Relaxed structures: InGaAs2

In InGaAs2, one Ga atom in 8 was replaced by Si or Zn. All runs used one cell of 32 atoms, in which the atoms and the lattice relaxed.

Si substituting for Ga in InGaAs2 (P-4m2), 1 in 8, relaxed in PBEsol (GPAW):
{"group": "I-42m", "cell": {"a": 11.767, "c": 11.812}, "sites": [["As", "8i", 0.1215, 0.1215, 0.113], ["As", "8i", 0.1261, 0.1261, 0.6146], ["As", "16j", 0.1242, 0.3743, 0.3829], ["Ga", "2b", 0, 0, 0.5], ["Ga", "4c", 0, 0.5, 0], ["Ga", "8i", 0.2492, 0.2492, 0.9971], ["In", "16j", 0.0023, 0.2491, 0.7503], ["Si", "2a", 0, 0, 0]]}

Zn substituting for Ga in InGaAs2 (P-4m2), 1 in 8, relaxed in PBEsol (GPAW):
{"group": "I-42m", "cell": {"a": 11.724, "c": 11.802}, "sites": [["As", "8i", 0.1238, 0.1238, 0.1136], ["As", "8i", 0.1244, 0.1244, 0.6173], ["As", "16j", 0.1249, 0.3744, 0.8843], ["Ga", "2b", 0, 0, 0.5], ["Ga", "4c", 0, 0.5, 0], ["Ga", "8i", 0.2498, 0.2498, 0.0026], ["In", "16j", 0.0024, 0.2493, 0.2488], ["Zn", "2a", 0, 0, 0]]}
